Relaxed structures: LaRh4Sn6

In LaRh4Sn6, one Sn atom in 18 (site 1 of 2) was replaced by In or Pb. All runs used one cell of 33 atoms, in which the atoms and the lattice relaxed.

LaRh4Sn6 (I-42m), relaxed in PBEsol:
{"group": "I-42m", "cell": {"a": 6.958, "c": 9.604}, "sites": [["La", "2a", 0, 0, 0], ["Rh", "8i", 0.1788, 0.1788, 0.5815], ["Sn", "4c", 0, 0.5, 0], ["Sn", "8i", 0.1729, 0.1729, 0.3011]]}

In substituting for Sn (site 1 of 2) in LaRh4Sn6 (I-42m), 1 in 18, relaxed in r2SCAN:
{"group": "I222", "cell": {"a": 7.004, "b": 7.027, "c": 28.914}, "sites": [["In", "2b", 0, 0.5, 0.5], ["La", "2a", 0, 0, 0], ["La", "4i", 0, 0, 0.3339], ["Rh", "8k", 0.1796, 0.1798, 0.8612], ["Rh", "8k", 0.1802, 0.1805, 0.1944], ["Rh", "8k", 0.1814, 0.1765, 0.5275], ["Sn", "2d", 0, 0.5, 0], ["Sn", "4j", 0, 0.5, 0.1663], ["Sn", "4j", 0, 0.5, 0.3334], ["Sn", "8k", 0.1698, 0.176, 0.4347], ["Sn", "8k", 0.1719, 0.1714, 0.7677], ["Sn", "8k", 0.1733, 0.1721, 0.1007]]}

In substituting for Sn (site 1 of 2) in LaRh4Sn6 (I-42m), 1 in 18, relaxed in PBEsol:
{"group": "I222", "cell": {"a": 6.949, "b": 6.971, "c": 28.776}, "sites": [["In", "2b", 0, 0.5, 0.5], ["La", "2a", 0, 0, 0], ["La", "4i", 0, 0, 0.334], ["Rh", "8k", 0.178, 0.1782, 0.8605], ["Rh", "8k", 0.1789, 0.1791, 0.1938], ["Rh", "8k", 0.1796, 0.1751, 0.5271], ["Sn", "2d", 0, 0.5, 0], ["Sn", "4j", 0, 0.5, 0.1663], ["Sn", "4j", 0, 0.5, 0.3334], ["Sn", "8k", 0.171, 0.1772, 0.434], ["Sn", "8k", 0.1726, 0.1721, 0.767], ["Sn", "8k", 0.1741, 0.1728, 0.1]]}

Pb substituting for Sn (site 1 of 2) in LaRh4Sn6 (I-42m), 1 in 18, relaxed in r2SCAN:
{"group": "I222", "cell": {"a": 7.019, "b": 7.051, "c": 28.923}, "sites": [["La", "2a", 0, 0, 0], ["La", "4i", 0, 0, 0.3332], ["Pb", "2b", 0, 0.5, 0.5], ["Rh", "8k", 0.1798, 0.1795, 0.8613], ["Rh", "8k", 0.1807, 0.1808, 0.1947], ["Rh", "8k", 0.1817, 0.1756, 0.5284], ["Sn", "2d", 0, 0.5, 0], ["Sn", "4j", 0, 0.5, 0.1667], ["Sn", "4j", 0, 0.5, 0.3333], ["Sn", "8k", 0.172, 0.1712, 0.768], ["Sn", "8k", 0.1724, 0.1727, 0.1013], ["Sn", "8k", 0.1734, 0.1704, 0.4343]]}

Pb substituting for Sn (site 1 of 2) in LaRh4Sn6 (I-42m), 1 in 18, relaxed in PBEsol:
{"group": "I222", "cell": {"a": 6.963, "b": 6.995, "c": 28.773}, "sites": [["La", "2a", 0, 0, 0], ["La", "4i", 0, 0, 0.3331], ["Pb", "2b", 0, 0.5, 0.5], ["Rh", "8k", 0.1784, 0.1782, 0.8605], ["Rh", "8k", 0.1792, 0.1793, 0.1939], ["Rh", "8k", 0.1801, 0.1742, 0.5277], ["Sn", "2d", 0, 0.5, 0], ["Sn", "4j", 0, 0.5, 0.1667], ["Sn", "4j", 0, 0.5, 0.3332], ["Sn", "8k", 0.1726, 0.1719, 0.7671], ["Sn", "8k", 0.173, 0.1732, 0.1005], ["Sn", "8k", 0.1739, 0.1715, 0.4335]]}
